Monoclinic PtCu6Al7 from first principles

This crystal was built from NiCu6Al7 (P2/m; itself made from AlCu by substitution) by replacing Ni by Pt.

r2SCAN: meta-GGA DFT (our DFT code), gave the structure
HSE06: hybrid DFT (our DFT code), relaxed for itself
PBEsol: plane-wave DFT (our DFT code), relaxed for itself

Computing times, on virtual CPUs of a shared AMD EPYC server
Method | k-points | One run
r2SCAN (our DFT code) | 5×10×3 | 80 s on 1 CPU
PBEsol (our DFT code) | 5×10×3 | 50 s on 1 CPU
r2SCAN+rVV10 (our DFT code) | 5×10×3 | 51 s on 1 CPU
MS-B86bl (VASP) | 5×10×3 | not given
HSE06 (our DFT code) | 5×10×3 | 78 s on 6 CPUs
One run is the wall time to compute the 14-atom cell from scratch, at fixed geometry with those k-points, plus any analysis of its bands, orbitals and charges, which differs between methods.

HSE06 tends to make a metal's bands too wide and its moments too large, so a GGA is often nearer to measurement. The density of states is a broadened average over interpolated bands, and can be 20% or more from the value at the Fermi level itself.

Property | r2SCAN | HSE06 | PBEsol
Formation energy (eV/atom) | −0.314 | −0.320 | −0.298
Volume per atom (Å³) | 13.18 | 13.52 | 13.18
Bulk modulus (GPa) | 140 | n/a | 130
Density of states within 0.4 eV of E_F (states/eV per atom) | 0.25 | 0.21 | 0.26
Shear modulus (GPa) | 32 | n/a | n/a

It has no band gap in r2SCAN. It has none in HSE06 either. With 6×14×4 k-points in place of 5×10×3, r2SCAN gives a shear modulus of 38 GPa. The force field EAM has no result, as it relaxes the crystal to another structure.

At 0 K, the machine-learned potential MACE-MPA-0 finds no imaginary vibration in a supercell of 28 atoms.

{"space_group": "P2/m (No. 10)", "abc_angstrom": [6.465, 3.209, 8.958], "angles": [90, 96.98, 90], "sites": [["Al", "2m", 0.2924, 0, 0.4274], ["Al", "2m", 0.1422, 0, 0.7191], ["Al", "2m", 0.4309, 0, 0.1435], ["Al", "1a", 0, 0, 0], ["Pt", "1f", 0, 0.5, 0.5], ["Cu", "2n", 0.1484, 0.5, 0.2094], ["Cu", "2n", 0.7117, 0.5, 0.0697], ["Cu", "2n", 0.5714, 0.5, 0.3535]]}